Relaxed structures: PtPdGe2

One point defect at a time was put into PtPdGe2: Pd vacancy; Pt vacancy. The perfect cell has 32 atoms. Its lattice was held, and the atoms relaxed.

A neutral Pd vacancy in PtPdGe2 (Pmn21), 32-atom cell, relaxed in PBE:
31
Lattice="0 5.8155 6.235 0 -5.8155 6.235 7.3872 -5.8155 0" pbc="T T T"
Ge 3.664 -3.26 0.536
Pd 1.754 -1.467 1.214
Pt 5.537 -4.366 1.907
Ge 0 -0.165 2.717
Ge 1.861 -2.527 3.645
Ge 5.581 -2.593 3.673
Pd 3.771 -4.362 4.333
Pt 3.666 -7.276 5.021
Pt 3.721 -1.461 5.021
Pt 0 -1.429 5.002
Pt 0 4.326 5.007
Ge 1.873 -5.479 5.702
Ge 5.667 -5.433 5.662
Ge 5.514 0.336 5.702
Ge 1.72 0.383 5.662
Ge 0 2.441 6.672
Ge 0 -3.284 6.763
Ge 3.723 -3.26 6.771
Pd 5.542 -7.275 7.412
Pd 1.845 -1.459 7.412
Pd 5.633 -1.467 7.449
Pt 1.85 -4.366 8.142
Pt 5.524 -4.367 8.199
Pt 1.863 1.449 8.199
Ge 3.689 -6.18 8.809
Ge 3.699 -0.364 8.809
Ge 0 -0.334 8.827
Ge 1.807 -2.593 9.908
Ge 5.527 -2.527 9.88
Pd 3.616 -4.362 10.568
Pd 0 1.464 10.582

A neutral Pt vacancy in PtPdGe2 (Pmn21), 32-atom cell, relaxed in PBE:
31
Lattice="0 5.8155 6.235 0 -5.8155 6.235 7.3872 -5.8155 0" pbc="T T T"
Ge 3.741 -3.288 0.547
Pd 1.847 -1.431 1.229
Pt 5.677 -4.357 1.902
Ge 0.026 -0.332 2.576
Ge 1.847 -2.545 3.643
Ge 5.564 -2.521 3.648
Pd 3.721 -4.341 4.269
Pd 0.049 1.474 4.326
Pt 3.652 -7.263 5.044
Pt 7.376 -7.27 5.047
Pt 3.704 -1.455 5.047
Pt 0.041 4.368 5.044
Ge 5.533 -5.476 5.698
Ge 1.847 0.335 5.709
Ge 5.548 0.339 5.698
Ge 1.847 -5.404 5.787
Ge 0.167 -3.318 6.777
Ge 3.527 -3.318 6.777
Ge 7.339 -3.288 6.782
Pd 5.54 -7.284 7.442
Pd 5.541 -1.468 7.442
Pd 1.847 -1.499 7.459
Pt 5.403 -4.357 8.137
Pt 1.847 1.449 8.121
Ge 7.368 -6.151 8.822
Ge 3.668 -6.148 8.811
Ge 3.713 -0.336 8.822
Ge 1.847 -2.596 9.813
Ge 5.517 -2.521 9.883
Pd 7.36 -4.341 10.504
Pd 3.644 -4.342 10.561
